NaMgSbCl6 (P312)

This crystal was modelled from CsCaSbCl6 (P312) by replacing Cs by Na, then replacing Ca by Mg.

How was it computed?
PBEsol: plane-wave DFT (VASP), gave the structure
HSE06: hybrid DFT (VASP), relaxed for itself
MACE-MPA-0+D3(BJ): machine-learned potential, relaxed for itself

Computing times, on virtual CPUs of a shared Intel Xeon server
Method | k-points | One run
PBEsol (VASP) | 4×4×4 | not given
r2SCAN (GPAW) | 4×4×4 | 4.5 min on 2 CPUs
HLE17 (VASP) | 4×4×4 | not given
DD-RSH-CAM (VASP) | 2×2×2 | not given
HSE06 (VASP) | 3×3×3 | not given
MACE-MPA-0+D3(BJ) | n/a | under 1 s on 1 CPU
One run is the wall time to compute the 9-atom cell from scratch, at fixed geometry with those k-points, plus any analysis of its bands, orbitals and charges, which differs between methods. One run of DD-RSH-CAM (VASP) leaves out the run for its permittivity. Semilocal runs correct the energies, forces and stresses of HSE06 (VASP) for a coarse k-mesh, and a single run's time leaves them out.

Spin-orbit coupling is left out of the properties listed below, though the crystal holds Sb. The HSE06 k-mesh is coarse, which can put its gap about 0.05 eV off.

Where are the atoms?
The crystal is trigonal (P312). Its primitive cell in POSCAR format:
NaMgSbCl6
1.0
-3.2963 5.7094 0
-3.2963 -5.7094 0
0 0 6.1288
Cl Mg Sb Na
6 1 1 1
Direct
0.3471 0.9822 0.7364
0.0178 0.3649 0.7364
0.6351 0.653 0.7364
0.0178 0.653 0.2636
0.6351 0.9822 0.2636
0.3471 0.3649 0.2636
0.3333 0.6667 0.5
0.6667 0.3333 0.5
0 0 0

What does the calculation predict?
Property | PBEsol | HSE06 | MACE-MPA-0+D3(BJ)
Band gap (eV) | 3.21 | 4.16 | n/a
Formation energy (eV/atom) | −1.451 | −1.465 | −1.625
Volume per atom (Å³) | 25.63 | 26.47 | 25.72
Mean static permittivity | 10.2 | n/a | n/a
Bulk modulus (GPa) | 21 | n/a | 24

In PBEsol the gap is direct; the valence edge is mainly Cl p and Sb s; the conduction edge is mainly Sb p and Cl p. The hybrid DD-RSH-CAM in the program VASP disagrees on the band gap, giving 5.22 eV.

What is known of its stability?
At 0 K, PBEsol finds no imaginary vibration at the zone centre.